ScCo4Si2 (P42/mnm)

The starting structure is that of ErFe4Ge2 (Pnnm), with Fe replaced by Co, Er replaced by Sc, and Ge replaced by Si.

VASP relaxed the atoms and the lattice in PBE, with PBE PAW potentials (Si, Sc_sv, Co), a 520 eV cutoff, Gaussian smearing of 0.1 eV and 7×4×2 k-points along the computed cell's own vectors. The spins are collinear and spin–orbit coupling is left out, so no moment has an orbital part. An atom's moment is the part within a sphere round it, so the atoms' moments needn't add up to the cell's. In a test, a search of spin orders like the one below ended with antiparallel spins for three in four known antiferromagnets, and with parallel ones for seven in eight ferromagnets.

Computing times, on virtual CPUs of a shared server
Method | k-points | Work | Runs | Total CPU time
PBE (VASP) | 7×4×2 | 1 cell of 28 atoms, relaxed | 7 | 7 h
A total includes any relaxation, mostly from another method's geometry, and further runs for band edges, spin states, other properties or references, whose cells and meshes can differ.

The PBE formation energy is against the pure elements, each relaxed by the same method, and has no fitted corrections. In a test on known compounds, such values lay typically 0.05 eV per atom from measured enthalpies, and over 0.18 in one case of ten. It doesn't show whether the crystal is stable against other compounds.

The crystal is tetragonal (P42/mnm). Its 28-atom cell in POSCAR format:
ScCo4Si2
1.0
0 0 3.5916
6.9721 0 0
0 13.9442 0
Si Sc Co
8 4 16
Direct
0.5 0.2235 0.1118
0.5 0.7765 0.3882
0 0.7235 0.1382
0 0.2765 0.3618
0.5 0.2235 0.6118
0.5 0.7765 0.8882
0 0.7235 0.6382
0 0.2765 0.8618
0.5 0.5 0.25
0 0 0
0.5 0.5 0.75
0 0 0.5
0 0.4185 0.0775
0 0.845 0.2908
0.5 0.0815 0.3275
0 0.5815 0.4225
0.5 0.655 0.0408
0.5 0.9185 0.1725
0 0.155 0.2092
0.5 0.345 0.4592
0 0.4185 0.5775
0 0.845 0.7908
0.5 0.0815 0.8275
0 0.5815 0.9225
0.5 0.655 0.5408
0.5 0.9185 0.6725
0 0.155 0.7092
0.5 0.345 0.9592

Spin moments in μB, in the same order of atoms:
PBE: −0.01 0.00 −0.01 0.00 0.01 0.00 0.01 0.00 −0.02 −0.02 0.02 0.02 0.22 0.22 0.25 −0.25 0.25 0.22 0.25 −0.22 −0.22 −0.22 −0.25 0.25 −0.25 −0.22 −0.25 0.22

Net spin moment of the 28-atom cell: PBE gives 0.00 μB
Formation energy: PBE gives −0.574 eV/atom
Volume: PBE gives 12.47 Å³ per atom

In PBE the state given has antiparallel spins that cancel, and no gap or one of under 0.1 eV. Its spins started with sizes of 2.5 μB on Co. The cell was doubled to hold this order. The crystal was first relaxed from a start with parallel spins, and two other patterns of signs were then tried at that geometry. The lower lay 1 meV per atom of Co below the first state, so it was relaxed in its turn and is the one given. The first had parallel spins, with a net moment of 1.91 μB for this cell. So small a difference leaves the true order open. The relaxation kept the symmetry of the atoms and their starting spins. Any distortions of under 0.02 Å were then averaged out. The crystal started in the space group Pnnm and ended in P42/mnm. That change may belong to this one state at 0 K, and need not be seen in a sample.